Orthorhombic Ca2Pt2Al from first principles

The starting structure is a calculated one from the Alexandria database (agm002249513).

VASP relaxed the cell in r2SCAN, with PBE PAW potentials (Al, Ca_sv, Pt), a 450 eV cutoff, Gaussian smearing of 0.1 eV. That geometry also served for the hybrid HSE06 (VASP). A copy was also relaxed with PBEsol (GPAW) and the machine-learned potential PET-OMat-S.

Computing times, on virtual CPUs of a shared Intel Xeon server
Method | k-points | One run
r2SCAN (VASP) | 10×10×10 | not given
r2SCAN (GPAW) | 10×10×10 | 4.9 min on 8 CPUs
PBEsol (GPAW) | 10×10×10 | 4.6 min on 4 CPUs
MN15-L (VASP) | 10×10×10 | not given
r2SCAN+rVV10 (VASP) | 10×10×10 | not given
HSE06 (VASP) | 8×8×8 | not given
PET-OMat-S | n/a | under 1 s on 1 CPU
One run is the wall time to compute the 5-atom cell from scratch, at fixed geometry with those k-points, plus any analysis of its bands, orbitals and charges, which differs between methods. HSE06 (VASP) takes its exact exchange from every second k-point along each axis.

HSE06 tends to make a metal's bands too wide and its moments too large, so a GGA is often nearer to measurement. The density of states is a broadened average over interpolated bands, and can be 20% or more from the value at the Fermi level itself. The k-mesh alone can make changes of about 3% in the density of states, so its trend here is hardly resolved.

The crystal is orthorhombic (Immm). Its primitive cell in extended XYZ format, in Å:
5
Lattice="4.519 2.8531 2.0636 4.519 -2.8531 -2.0636 -4.519 2.8531 -2.0636" pbc="T T T"
Al 0 0 -2.064
Ca 2.749 0 0
Ca 6.289 0 0
Pt 0 1.442 0
Pt 0 4.264 0

At 0 K, PET-OMat-S finds no imaginary vibration in a supercell of 40 atoms.

Formation energy (eV/atom): r2SCAN gives −1.070, PBEsol gives −0.938, PET-OMat-S gives −0.992
Volume per atom (Å³): r2SCAN gives 21.28, PBEsol gives 20.87, PET-OMat-S gives 21.69
Bulk modulus (GPa): PET-OMat-S gives 78
Density of states at E_F (states/eV per atom): r2SCAN gives 0.38, HSE06 gives 0.30, PBEsol gives 0.43

It has no band gap in r2SCAN, and the states at the Fermi level are mainly Pt d and Pt p. It has none in HSE06 either.